Relaxed structures: Ti2AlC

One point defect at a time was put into Ti2AlC: Ti vacancy; Al-on-Ti antisite. The perfect cell has 32 atoms. Its lattice was held, and the atoms relaxed.

A neutral Ti vacancy in Ti2AlC (P63/mmc), 32-atom cell, relaxed in PBE:
{"group": "P3m1", "cell": {"a": 6.133, "c": 13.739}, "sites": [["Al", "1a", 0, 0, 0.7513], ["Al", "1c", "2/3", "1/3", 0.2495], ["Al", "3d", 0.0053, 0.5027, 0.7501], ["Al", "3d", 0.1663, 0.3326, 0.2504], ["C", "1b", "1/3", "2/3", 0.0022], ["C", "1b", "1/3", "2/3", 0.5007], ["C", "3d", 0.3337, 0.1668, 0.5008], ["C", "3d", 0.3453, 0.1726, 0.9963], ["Ti", "1a", 0, 0, 0.4173], ["Ti", "1c", "2/3", "1/3", 0.5845], ["Ti", "1c", "2/3", "1/3", 0.9113], ["Ti", "3d", 0.1626, 0.3252, 0.92], ["Ti", "3d", 0.1668, 0.3336, 0.5839], ["Ti", "3d", 0.5001, 0.0002, 0.4171], ["Ti", "3d", 0.5034, 0.0067, 0.0814]]}

A neutral Al-on-Ti antisite in Ti2AlC (P63/mmc), 32-atom cell, relaxed in PBE:
{"group": "P3m1", "cell": {"a": 6.133, "c": 13.739}, "sites": [["Al", "1a", 0, 0, 0.0815], ["Al", "1a", 0, 0, 0.7507], ["Al", "1c", "2/3", "1/3", 0.2493], ["Al", "3d", 0.0011, 0.5005, 0.7503], ["Al", "3d", 0.1666, 0.3332, 0.2505], ["C", "1b", "1/3", "2/3", 0.0003], ["C", "1b", "1/3", "2/3", 0.4998], ["C", "3d", 0.3338, 0.1669, 0.5], ["C", "3d", 0.3376, 0.1688, 0.9991], ["Ti", "1a", 0, 0, 0.4175], ["Ti", "1c", "2/3", "1/3", 0.5835], ["Ti", "1c", "2/3", "1/3", 0.9159], ["Ti", "3d", 0.0006, 0.5003, 0.0836], ["Ti", "3d", 0.1656, 0.3311, 0.9176], ["Ti", "3d", 0.1669, 0.3338, 0.5833], ["Ti", "3d", 0.5003, 0.0007, 0.4161]]}
